Relaxed structures: LaTaO4

One point defect at a time was put into LaTaO4: O vacancy (site 4 of 4); Ta vacancy. The perfect cell has 24 atoms. Its lattice was held, and the atoms relaxed.

LaTaO4 (P21/c), relaxed in PBE (VASP):
{"group": "P2_1/c", "cell": {"a": 7.764, "b": 5.591, "c": 7.862, "beta": 101.1}, "sites": [["La", "4e", 0.3481, 0.7254, 0.6001], ["O", "4e", 0.0518, 0.5811, 0.2091], ["O", "4e", 0.1691, 0.1621, 0.0532], ["O", "4e", 0.3332, 0.0071, 0.3652], ["O", "4e", 0.3814, 0.0167, 0.8307], ["Ta", "4e", 0.1661, 0.2343, 0.8064]]}

A neutral O vacancy (site 4 of 4) in LaTaO4 (P21/c), 24-atom cell, relaxed in PBE (VASP):
23
Lattice="0 -5.5905 0 -7.7643 0 -0.0125 1.5257 0 -7.7126" pbc="T T T"
O -5.035 -0.933 -7.321
La -3.716 -4.355 -6.98
O -1.272 -2.822 -6.668
O -1.664 -5.513 -6.49
Ta -0.126 -4.236 -6.08
O 0.67 -0.43 -5.436
Ta -5.459 -1.459 -5.323
O -3.869 -2.767 -5.211
O -4.103 -0.111 -4.931
La -1.871 -1.532 -4.643
O -0.392 -3.638 -4.281
O -5.774 -1.895 -3.467
La -4.463 -4.075 -3.117
O -1.992 -5.547 -2.836
O -2.455 -2.901 -2.589
O -6.897 -5.12 -2.266
Ta -0.819 -4.112 -2.243
O -0.1 -2.304 -1.632
Ta -6.171 -1.312 -1.486
O -4.53 -0.124 -1.337
O -4.993 -2.785 -1.069
La -2.489 -1.247 -0.779
O -1.188 -4.617 -0.407

A neutral Ta vacancy in LaTaO4 (P21/c), 24-atom cell, spin-polarized, relaxed in PBE (VASP):
23
Lattice="0 -5.5905 0 -7.7643 0 -0.0125 1.5257 0 -7.7126" pbc="T T T"
O -5.01 -0.73 -7.241
La -3.778 -4.156 -6.901
O -1.083 -2.772 -6.707
O -1.577 -5.539 -6.311
O -5.992 -3.728 -6.181
Ta -0.007 -4.227 -6.15
O 0.668 -0.663 -5.198
O -3.456 -3.132 -4.946
La -1.767 -1.658 -4.583
O -5.945 -1.194 -4.625
O -4.869 -0.395 -4.559
O -0.388 -3.698 -4.26
La -4.409 -4.015 -3.063
O -2.118 -5.493 -2.909
O -2.387 -2.861 -2.437
O -6.926 -5.191 -2.323
Ta -0.847 -4.126 -2.301
O 0.077 -2.374 -1.732
O -4.563 -5.575 -1.273
O -4.957 -2.617 -1.163
Ta -6.247 -1.138 -1.247
La -2.61 -1.167 -0.762
O -1.256 -4.74 -0.471
